Orthorhombic CdHg3MgSe5 from first principles

CdHg3MgSe5 was derived from CdHg3ZnSe5 (Imm2; itself made from CdHg4Se5 by substitution) by replacing Zn by Mg, then rearranging the Mg and Cd atoms into a pattern of space group C2221.

Structure relaxed by HSE06 in the program VASP. Relaxed separately: r2SCAN (VASP) and the machine-learned potential MACE-MPA-0.

Computing times, on virtual CPUs of a shared Intel Xeon server
Method | k-points | One run
HSE06 (VASP) | 2×2×2 | 12 min on 16 CPUs
r2SCAN (VASP) | 4×4×4 | 4.1 min on 12 CPUs
MACE-MPA-0 | n/a | under 1 s on 1 CPU
One run is the wall time to compute the 20-atom cell from scratch, at fixed geometry with those k-points, plus any analysis of its bands, orbitals and charges, which differs between methods. Semilocal runs correct the energies, forces and stresses of HSE06 (VASP) for a coarse k-mesh, and a single run's time leaves them out.

Spin-orbit coupling is left out of the properties listed below, though the crystal holds Hg. The HSE06 k-mesh is coarse, which can put its gap about 0.1 eV off.

The crystal is orthorhombic (C2221). Its primitive cell in POSCAR format:
CdHg3MgSe5
1.0
-4.337 4.337 0
-4.337 -4.337 0
2.1685 2.1685 15.2823
Mg Cd Se Hg
2 2 10 6
Direct
0.5 0.1999 0.3999
0 0.5008 0.0016
0 0.6996 0.3992
0.5 0.0011 0.0023
0.7454 0.492 0.496
0.2546 0.004 0.496
0.7437 0.9074 0.3032
0.2563 0.3957 0.3032
0.7563 0.305 0.0983
0.2437 0.7933 0.0983
0.7546 0.6968 0.9055
0.2454 0.2087 0.9055
0.75 0.0985 0.7007
0.25 0.6022 0.7007
0.5 0.401 0.802
0 0.9019 0.8039
0 0.2997 0.5994
0.5 0.7988 0.5976
0 0.1005 0.201
0.5 0.6002 0.2005

Property | HSE06 | r2SCAN | MACE-MPA-0
Band gap (eV) | 0.81 | 0.34 | n/a
Formation energy (eV/atom) | −0.615 | −0.580 | −0.496
Volume per atom (Å³) | 28.75 | 28.78 | 30.12
Bulk modulus (GPa) | n/a | n/a | 39

In HSE06 the valence edge is mainly Se p; the conduction edge is mainly Hg s and Se s. PBEsol in the program GPAW disagrees on the band gap, giving 0.00 eV.

At 0 K, MACE-MPA-0 finds no imaginary vibration in a supercell of 80 atoms.